Computed properties of Nb2WS2Se4 (P3m1)

The starting structure is a calculated one from the Alexandria database (agm004562560).

Method
r2SCAN+D3(BJ): meta-GGA DFT (VASP), gave the structure
HSE06+D3(BJ): hybrid DFT (VASP), at the r2SCAN+D3(BJ) geometry

Computing times, on virtual CPUs of a shared Intel Xeon server
Method | k-points | One run
r2SCAN+D3(BJ) (VASP) | 11×11×2 | not given
r2SCAN+D3(BJ) (GPAW) | 11×11×2 | 2.6 min on 8 CPUs
MS2 (GPAW) | 11×11×2 | 3.3 min on 6 CPUs
HSE06+D3(BJ) (VASP) | 10×10×2 | not given
One run is the wall time to compute the 9-atom cell from scratch, at fixed geometry with those k-points, plus any analysis of its bands, orbitals and charges, which differs between methods. HSE06+D3(BJ) (VASP) takes its exact exchange from every second k-point along each axis.

A machine-learned potential finds that this structure, once disturbed, distorts and gains at least 12 meV per atom. The formation energy's elemental references include the S8 molecule. HSE06+D3(BJ) tends to make a metal's bands too wide and its moments too large, so a GGA is often nearer to measurement. The density of states is a broadened average over interpolated bands, and can be 20% or more from the value at the Fermi level itself.

Structure
The crystal is trigonal (P3m1). Its primitive cell in fractional coordinates:
a, b, c = 3.35, 3.35, 19.62 Å; α, β, γ = 90°, 90°, 120°
S 0.3333 0.6667 0.5753
S 0.3333 0.6667 0.7285
Se 0 0 0.2446
Se 0 0 0.4178
Se 0.3333 0.6667 0.0859
Se 0.3333 0.6667 0.9127
Nb 0 0 0.9994
Nb 0.3333 0.6667 0.3312
W 0 0 0.6519

Properties
Property | Method and value
Formation energy (eV/atom) | r2SCAN+D3(BJ) gives −0.917
Volume per atom (Å³) | r2SCAN+D3(BJ) gives 21.19
Density of states at E_F (states/eV per atom) | r2SCAN+D3(BJ) gives 0.58, HSE06+D3(BJ) gives 0.38

It has no band gap in r2SCAN+D3(BJ), and the states at the Fermi level are mainly Nb d. It has none in HSE06+D3(BJ) either. The tight-binding model GFN1-xTB disagrees on the density of states at E_F, giving 1.05 states/eV per atom.